Relaxed structures: PtNiGe

Films of PtNiGe were cut with (010) or (100) faces. Each has the bulk's composition, and bare surfaces. Indices refer to the conventional cell of the ordered crystal (Pmmn). The in-plane lattice was held at the bulk's, and all atoms relaxed.

The (010) surface of PtNiGe (Pmmn), 11.0 Å film, relaxed in PBEsol:
18
Lattice="7.9708 0 0 0 2.7965 0 0 0 22.1978" pbc="T T F"
Ge 1.546 1.398 6.35
Pt 4.961 0 6.628
Ni 7.186 1.398 6.724
Pt 3.166 1.398 8.18
Ni 0.808 0 8.348
Ge 6.456 0 8.458
Ge 1.67 1.398 10.131
Pt 4.767 0 10.178
Ni 7.247 1.398 10.26
Ni 0.724 0 11.938
Pt 3.204 1.398 12.02
Ge 6.301 0 12.067
Ge 1.515 1.398 13.74
Ni 7.163 1.398 13.85
Pt 4.805 0 14.018
Ni 0.784 0 15.474
Pt 3.009 1.398 15.57
Ge 6.425 0 15.848

The (010) surface of PtNiGe (Pmmn), 11.0 Å film, relaxed in r2SCAN:
18
Lattice="8.0581 0 0 0 2.8259 0 0 0 22.1978" pbc="T T F"
Ge 1.515 1.413 6.379
Pt 5.018 0 6.672
Ni 7.247 1.413 6.758
Pt 3.165 1.413 8.172
Ni 0.791 0 8.361
Ge 6.526 0 8.481
Ge 1.661 1.413 10.119
Pt 4.847 0 10.213
Ni 7.326 1.413 10.27
Ni 0.732 0 11.928
Pt 3.211 1.413 11.985
Ge 6.397 0 12.078
Ge 1.532 1.413 13.717
Ni 7.267 1.413 13.837
Pt 4.893 0 14.026
Ni 0.811 0 15.44
Pt 3.04 1.413 15.526
Ge 6.544 0 15.819

The (100) surface of PtNiGe (Pmmn), 9.8 Å film, relaxed in PBEsol:
21
Lattice="3.6791 0 0 0 7.9708 0 0 0 21.3894" pbc="T T F"
Ge 0 1.698 6.27
Pt 1.84 3.176 6.696
Ni 0 7.44 6.83
Ge 1.84 6.282 7.523
Ni 1.84 0.76 7.87
Pt 0 4.809 7.967
Ge 0 1.511 9.253
Ni 0 7.162 9.338
Pt 1.84 3.125 9.372
Ni 1.84 0.697 10.695
Pt 0 4.757 10.695
Ge 1.84 6.352 10.695
Pt 1.84 3.125 12.018
Ge 0 1.511 12.137
Ni 0 7.162 12.051
Pt 0 4.809 13.423
Ni 1.84 0.76 13.519
Ge 1.84 6.282 13.866
Ni 0 7.44 14.559
Pt 1.84 3.176 14.694
Ge 0 1.698 15.12

The (100) surface of PtNiGe (Pmmn), 9.8 Å film, relaxed in r2SCAN:
21
Lattice="3.6559 0 0 0 8.0581 0 0 0 21.3894" pbc="T T F"
Ge 0 1.698 6.219
Pt 1.828 3.181 6.669
Ni 0 7.521 6.758
Ge 1.828 6.371 7.502
Ni 1.828 0.755 7.838
Pt 0 4.883 7.944
Ge 0 1.519 9.241
Ni 0 7.257 9.31
Pt 1.828 3.145 9.364
Ni 1.828 0.703 10.695
Pt 0 4.838 10.695
Ge 1.828 6.448 10.695
Pt 1.828 3.145 12.026
Ge 0 1.519 12.149
Ni 0 7.257 12.08
Pt 0 4.883 13.445
Ni 1.828 0.755 13.551
Ge 1.828 6.371 13.888
Ni 0 7.521 14.632
Pt 1.828 3.181 14.721
Ge 0 1.698 15.17
